Orthorhombic RuAlGa from first principles

This crystal was built from RuAl2 (Fddd) by replacing 50% of the Al by Ga in an ordered pattern.

Method
HSE06: hybrid DFT (VASP), gave the structure
r2SCAN: meta-GGA DFT (VASP), relaxed for itself
PET-OMat-S+D3(BJ): machine-learned potential, relaxed for itself
SCAN: meta-GGA DFT (GPAW), at the HSE06 geometry

Computing times, on virtual CPUs of a shared Intel Xeon server
Method | k-points | One run
HSE06 (VASP) | 4×4×4 | not given
r2SCAN (VASP) | 7×7×7 | not given
SCAN (GPAW) | 7×7×7 | 6.6 min on 2 CPUs
TM (VASP) | 7×7×7 | not given
HSE03 (VASP) | 4×4×4 | not given
PET-OMat-S+D3(BJ) | n/a | under 1 s on 1 CPU
PBEsol+DMFT (w2dynamics) | 10×10×10 | not given
One run is the wall time to compute the 6-atom cell from scratch, at fixed geometry with those k-points, plus any analysis of its bands, orbitals and charges, which differs between methods. Semilocal runs correct the energies, forces and stresses of HSE06 (VASP) for a coarse k-mesh, and a single run's time leaves them out. DMFT's k-points and times are for primitive cells, which can have fewer atoms, and one run covers its bands and all the iterations of its loop.

The HSE06 k-mesh is coarse, which can put its gap about 0.05 eV off.

Structure
{"space_group": "Fdd2 (No. 43)", "abc_angstrom": [4.694, 8.722, 8.051], "angles": [90, 90, 90], "sites": [["Ga", "8a", 0, 0, 0.0808], ["Al", "8a", 0, 0, 0.4217], ["Ru", "8a", 0, 0, 0.7475]]}

Properties
Property | Method and value
Band gap (eV) | HSE06 gives 0.61, r2SCAN gives 0.24, SCAN gives 0.13
Formation energy (eV/atom) | HSE06 gives −0.741, r2SCAN gives −0.630, PET-OMat-S+D3(BJ) gives −0.560
Volume per atom (Å³) | HSE06 gives 13.74, r2SCAN gives 13.79, PET-OMat-S+D3(BJ) gives 13.75
Bulk modulus (GPa) | PET-OMat-S+D3(BJ) gives 175

In HSE06 the gap is indirect; the valence edge is mainly Ga p, Ru p and Al p. Dynamical mean-field theory (PBEsol+DMFT in w2dynamics; U = 4.7 eV and J = 0.62 eV on Ru d) describes the paramagnet at 600 K. Such results depend on U and J. The paramagnet is a semimetal, or has a gap too narrow to survive at this temperature. It has no large unscreened d moment.

Stability
At 0 K, PET-OMat-S+D3(BJ) finds no imaginary vibration in a supercell of 48 atoms.